Relaxed structures: NaH4AsO5

The amount of N in NaH4AsO5 was varied, by putting it in place of one O atom (next to 1 As and 3 H) in cells of 44 and 22 atoms. In each cell the atoms and the lattice relaxed.

NaH4AsO5 (P21/m), relaxed in PBEsol (our DFT code):
{"group": "P2_1/m", "cell": {"a": 5.475, "b": 7.089, "c": 5.874, "beta": 93.55}, "sites": [["As", "2e", 0.3195, 0.25, 0.5251], ["H", "2e", 0.3222, 0.75, 0.793], ["H", "2e", 0.4462, 0.75, 0.0424], ["H", "4f", 0.2609, 0.5633, 0.4254], ["Na", "2a", 0, 0, 0], ["O", "2e", 0.2522, 0.25, 0.7965], ["O", "2e", 0.284, 0.75, 0.9566], ["O", "2e", 0.3714, 0.75, 0.5058], ["O", "4f", 0.1981, 0.0659, 0.3617]]}

NaH4AsO5 (P21/m), relaxed in r2SCAN (VASP):
{"group": "P2_1/m", "cell": {"a": 5.417, "b": 7.07, "c": 5.854, "beta": 92.86}, "sites": [["As", "2e", 0.3128, 0.25, 0.5234], ["H", "2e", 0.3233, 0.75, 0.7926], ["H", "2e", 0.4504, 0.75, 0.0381], ["H", "4f", 0.2551, 0.5602, 0.4159], ["Na", "2a", 0, 0, 0], ["O", "2e", 0.2318, 0.25, 0.7931], ["O", "2e", 0.2885, 0.75, 0.9559], ["O", "2e", 0.3754, 0.75, 0.501], ["O", "4f", 0.194, 0.0671, 0.3555]]}

NaH4AsO5 (P21/m), relaxed in HISS (our DFT code):
{"group": "P2_1/m", "cell": {"a": 5.592, "b": 7.077, "c": 5.841, "beta": 93.08}, "sites": [["As", "2e", 0.314, 0.25, 0.5256], ["H", "2e", 0.3235, 0.75, 0.7916], ["H", "2e", 0.4386, 0.75, 0.0372], ["H", "4f", 0.2598, 0.5562, 0.4176], ["Na", "2a", 0, 0, 0], ["O", "2e", 0.2372, 0.25, 0.791], ["O", "2e", 0.2858, 0.75, 0.952], ["O", "2e", 0.3907, 0.75, 0.4997], ["O", "4f", 0.1971, 0.0684, 0.3631]]}

N substituting for O (next to 1 As and 3 H) in NaH4AsO5 (P21/m), 5% N, spin-polarized, relaxed in PBEsol (our DFT code) (doubtful: the cells may differ in a second way, such as a distortion that only some of them made, so their differences needn't come from the stated change):
44
Lattice="-5.1359 0 -5.7603 5.8109 0 -5.9142 5.4734 -7.1477 -0.0769" pbc="T T T"
O 4.579 -5.374 -11.477
H 4.323 -5.381 -10.515
O 7.155 -6.696 -9.684
H 1.968 -3.12 -9.198
H 1.968 -0.453 -9.198
As 4.195 -1.787 -8.95
O 3.948 -5.4 -8.82
As 2.221 -5.384 -8.669
O 2.499 -1.787 -8.723
H 4.473 -6.646 -8.388
H 4.516 -4.019 -8.389
O 4.813 -3.1 -8.009
O -0.636 -3.129 -7.923
O -0.636 -0.445 -7.923
O 7.266 -5.409 -7.133
O 1.793 -5.313 -7.056
H 2.122 -1.787 -7.083
H 8.853 -5.391 -6.214
H 3.38 -5.33 -6.137
O 1.875 -1.787 -6.114
Na 5.874 -3.659 -5.962
Na 0.401 -7.063 -5.885
Na 5.836 -7.111 -5.879
Na 0.363 -3.61 -5.802
O 4.242 -5.348 -5.64
H -2.688 -1.787 -5.56
H 2.744 -1.787 -5.645
H 3.985 -5.341 -4.677
O 4.408 -1.787 -4.704
O -1.186 -1.787 -4.638
O 6.73 -6.683 -3.778
O 6.817 -4.025 -3.847
O 1.256 -4.039 -3.701
H 1.721 -2.779 -3.278
H 1.721 -0.795 -3.278
As 3.989 -1.787 -3.094
O 3.611 -5.321 -2.982
N 2.184 -1.787 -3.013
As 1.884 -5.337 -2.831
H 4.179 -6.702 -2.552
H 4.136 -4.075 -2.551
O -0.998 -0.474 -2.095
H 1.81 -1.787 -1.251
O 1.571 -1.787 -0.287

N substituting for O (next to 1 As and 3 H) in NaH4AsO5 (P21/m), 10% N, spin-polarized, relaxed in PBEsol (our DFT code) (doubtful):
22
Lattice="-5.5138 0 0.0716 0.3341 0 -5.7944 0 -7.1821 0" pbc="T T T"
Na -5.152 -7.121 -5.722
Na -5.152 -3.652 -5.722
H -2.722 -1.796 -5.607
O -1.235 -5.387 -5.498
O -1.161 -1.796 -4.642
H -1.492 -5.387 -4.533
O -4.2 -6.696 -3.624
O -4.2 -4.077 -3.624
H -3.873 -3.126 -3.219
H -3.873 -0.465 -3.219
As -1.581 -1.796 -3.028
O -1.874 -5.387 -2.859
N -3.358 -1.796 -2.875
As -3.584 -5.387 -2.693
H -1.293 -6.748 -2.441
H -1.293 -4.025 -2.441
O -0.941 -3.108 -2.092
O -0.941 -0.483 -2.092
H -3.801 -1.796 -1.222
O -4.036 -5.387 -1.091
H -2.435 -5.387 -0.194
O -3.959 -1.796 -0.235

N substituting for O (next to 1 As and 3 H) in NaH4AsO5 (P21/m), 10% N, spin-polarized, relaxed in r2SCAN (VASP):
22
Lattice="-5.4297 0 0.0536 0.31 0 -5.8059 0 -7.1981 0" pbc="T T T"
Na -5.1 -7.149 -5.745
Na -5.1 -3.648 -5.745
H -2.653 -1.8 -5.656
O -1.257 -5.399 -5.503
O -1.014 -1.8 -4.64
H -1.489 -5.399 -4.546
O -4.187 -6.69 -3.674
O -4.187 -4.107 -3.674
H -3.867 -3.185 -3.302
H -3.867 -0.414 -3.302
As -1.52 -1.8 -3.054
N -3.298 -1.8 -2.959
O -1.875 -5.399 -2.844
As -3.574 -5.399 -2.712
H -1.242 -6.801 -2.403
H -1.242 -3.996 -2.403
O -0.914 -3.095 -2.066
O -0.914 -0.504 -2.066
H -3.762 -1.8 -1.202
O -4.082 -5.399 -1.127
H -2.424 -5.399 -0.174
O -3.869 -1.8 -0.228

N substituting for O (next to 1 As and 3 H) in NaH4AsO5 (P21/m), 10% N, spin-polarized, relaxed in HISS (our DFT code):
22
Lattice="-5.6036 0 0.0804 0.3486 0 -5.8097 0 -7.2134 0" pbc="T T T"
Na -5.249 -7.169 -5.715
Na -5.249 -3.651 -5.715
H -2.778 -1.803 -5.632
O -1.261 -5.41 -5.476
O -1.055 -1.803 -4.626
H -1.518 -5.41 -4.538
O -4.291 -6.69 -3.614
O -4.291 -4.131 -3.614
H -3.956 -3.237 -3.284
H -3.956 -0.37 -3.284
As -1.551 -1.803 -3.069
N -3.3 -1.803 -2.947
O -2.004 -5.41 -2.834
As -3.664 -5.41 -2.682
H -1.281 -6.851 -2.415
H -1.281 -3.969 -2.415
O -0.934 -3.088 -2.115
O -0.934 -0.518 -2.115
H -3.888 -1.803 -1.166
O -4.164 -5.41 -1.125
H -2.442 -5.41 -0.159
O -4.014 -1.803 -0.21

N substituting for O (next to 1 As and 3 H) in NaH4AsO5 (P21/m), 10% N, spin-polarized, relaxed in HSE06 (our DFT code):
22
Lattice="-5.6412 0 0.0731 0.3429 0 -5.8316 0 -7.2423 0" pbc="T T T"
Na -5.291 -7.194 -5.746
Na -5.291 -3.669 -5.746
H -2.833 -1.811 -5.66
O -1.259 -5.432 -5.495
O -1.09 -1.811 -4.654
H -1.53 -5.432 -4.554
O -4.31 -6.72 -3.641
O -4.31 -4.144 -3.641
H -3.968 -3.245 -3.295
H -3.968 -0.376 -3.295
As -1.579 -1.811 -3.081
N -3.344 -1.811 -2.956
O -2.003 -5.432 -2.85
As -3.679 -5.432 -2.696
H -1.309 -6.877 -2.43
H -1.309 -3.987 -2.43
O -0.952 -3.104 -2.117
O -0.952 -0.517 -2.117
H -3.918 -1.811 -1.186
O -4.181 -5.432 -1.126
H -2.438 -5.432 -0.161
O -4.066 -1.811 -0.225
